Ag2PdH4 (I4/mmm)

Ag2PdH4 was modelled from Li2PdH4 (I4/mmm; itself made from Na2PdH4 by substitution) by replacing Li by Ag.

How was it computed?
The geometry is from PBEsol (Quantum ESPRESSO, 50 Ry cutoff) under symmetry constraints. Values from the machine-learned potential PET-OMat-S follow a separate relaxation.

Computing times, on virtual CPUs of a shared server
Method | k-points | One run
PBEsol (Quantum ESPRESSO) | 11×11×11 | 77 s on 4 CPUs
r2SCAN (VASP) | 11×11×11 | not given
PET-OMat-S | n/a | under 1 s on 1 CPU
One run is the wall time to compute the 7-atom cell from scratch, at fixed geometry with those k-points, plus any analysis of its bands, orbitals and charges, which differs between methods.

A machine-learned potential finds that this structure, once disturbed, distorts and gains at least 67 meV per atom. The density of states is a broadened average over interpolated bands, and can be 20% or more from the value at the Fermi level itself.

Where are the atoms?
The crystal is tetragonal (I4/mmm). Its primitive cell in JSON:
{"lattice_angstrom": [[-2.5308, 2.5308, 2.7739], [2.5308, -2.5308, 2.7739], [2.5308, 2.5308, -2.7739]], "species": ["H", "H", "H", "H", "Ag", "Ag", "Pd"], "fractional": [[0.235, 0.235, 0.4699], [0.765, 0.765, 0.5301], [0.235, 0.765, 0.0], [0.765, 0.235, 0.0], [0.75, 0.25, 0.5], [0.25, 0.75, 0.5], [0.0, 0.0, 0.0]]}

What does the calculation predict?
Formation energy (eV/atom): PBEsol gives 0.119, PET-OMat-S gives 0.154
Volume per atom (Å³): PBEsol gives 10.15, PET-OMat-S gives 10.69
Density of states at E_F (states/eV per atom): PBEsol gives 0.06
Highest phonon at Γ (cm⁻¹): PET-OMat-S gives 1667

It has no band gap in PBEsol.

What is known of its stability?
At 0 K, local-orbital LDA in the program SIESTA finds it unstable, with imaginary vibration at the zone centre (down to 341i cm⁻¹). In PBEsol it is unstable against its elements.